SrV2Nb2O9 (Aea2)

The starting structure is that of SrBi2Ta2O9 (Aea2), with Bi replaced by V, and Ta replaced by Nb.

Method
VASP relaxed the atoms and the lattice in PBE+U, with PBE PAW potentials (O, V_pv, Sr_sv, Nb_pv), a 520 eV cutoff, Gaussian smearing of 0.05 eV, U = 3.25 eV on V d and 4×4×4 k-points along the computed cell's own vectors. r2SCAN was run once at that geometry, with no U, from the same starting spins. The spins are collinear and spin–orbit coupling is left out, so no moment has an orbital part. An atom's moment is the part within a sphere round it, so the atoms' moments needn't add up to the cell's. In a test, such moments on V to Ni lay typically 0.2 to 0.4 μB from measured ordered moments. In a test, a search of spin orders like the one below ended with antiparallel spins for three in four known antiferromagnets, and with parallel ones for seven in eight ferromagnets.

Computing times, on virtual CPUs of a shared server
Method | k-points | Work | Runs | Total CPU time
PBE+U (VASP) | 4×4×4 | 1 cell of 28 atoms, relaxed | 10 | 15 h
r2SCAN (VASP) | 4×4×4 | 1 cell of 28 atoms, fixed geometry | 1 | 3.9 h
A total includes any relaxation, mostly from another method's geometry, and further runs for band edges, spin states, other properties or references, whose cells and meshes can differ.

The atoms moved far, or the cell changed much in shape, as it relaxed. So its bonds may not be those of the starting structure. The PBE+U formation energy is against the pure elements, each relaxed by the same method but with no U on V. It includes the fitted corrections of Wang et al. (2021) that the Materials Project uses: −0.687 eV for each O and −1.700 eV for each V. In a test on known compounds, such values lay typically 0.05 eV per atom from measured enthalpies, and over 0.18 in one case of ten. It doesn't show whether the crystal is stable against other compounds.

Structure
The crystal is orthorhombic (Aea2). Its 28-atom cell in JSON:
{"lattice_angstrom": [[-5.6358, 0.0, 0.0], [0.0, 0.0, -5.6265], [0.0, -12.9894, -2.8132]], "species": ["O", "O", "O", "O", "O", "O", "O", "O", "O", "O", "O", "O", "O", "O", "O", "O", "O", "O", "V", "V", "V", "V", "Sr", "Sr", "Nb", "Nb", "Nb", "Nb"], "fractional": [[0.5021, 0.7006, 0.3111], [0.7287, 0.3514, 0.4999], [0.2713, 0.8513, 0.5001], [0.9979, 0.2006, 0.3111], [0.0, 0.3535, 0.0], [0.5, 0.8535, 0.0], [0.748, 0.1776, 0.8543], [0.252, 0.032, 0.1457], [0.2564, 0.6738, 0.8551], [0.2287, 0.3513, 0.5001], [0.2436, 0.1738, 0.8551], [0.248, 0.532, 0.1457], [0.7564, 0.0289, 0.1449], [0.752, 0.6776, 0.8543], [0.0021, 0.5116, 0.6889], [0.7436, 0.5289, 0.1449], [0.4979, 0.0116, 0.6889], [0.7713, 0.8514, 0.4999], [0.9995, 0.5768, 0.5482], [0.0005, 0.125, 0.4518], [0.4995, 0.625, 0.4518], [0.5005, 0.0768, 0.5482], [0.0, 0.8674, 0.0], [0.5, 0.3674, 0.0], [0.4992, 0.9529, 0.8376], [0.5008, 0.7905, 0.1624], [0.0008, 0.4529, 0.8376], [0.9992, 0.2905, 0.1624]]}

Spin moments in μB, in the same order of atoms:
PBE+U: 0.04 0.00 0.00 0.04 0.00 0.00 0.00 0.00 0.00 0.00 0.00 0.00 0.00 0.00 −0.04 0.00 −0.04 0.00 1.86 −1.86 −1.86 1.86 0.00 0.00 0.04 −0.04 0.04 −0.04
r2SCAN: 0.04 0.00 0.00 0.04 0.00 0.00 0.00 0.00 0.01 0.00 0.01 0.00 −0.01 0.00 −0.04 −0.01 −0.04 0.00 1.79 −1.79 −1.79 1.79 0.00 0.00 0.05 −0.05 0.05 −0.05

Results
Net spin moment of the 28-atom cell: PBE+U gives 0.00 μB, r2SCAN gives 0.00 μB
Formation energy: PBE+U gives −2.890 eV/atom
Volume: PBE+U gives 14.71 Å³ per atom

In PBE+U the state given has antiparallel spins that cancel, and a gap at the computed k-points. Its spins started with sizes of 3 μB on V. The crystal was first relaxed from a start with parallel spins, and two other patterns of signs were then tried at that geometry. The lower lay 9 meV per atom of V below the first state, so it was relaxed in its turn and is the one given. The first had parallel spins, with a net moment of 8.00 μB for this cell. So small a difference leaves the true order open. The relaxation kept the symmetry of the atoms and their starting spins. Any distortions of under 0.02 Å were then averaged out.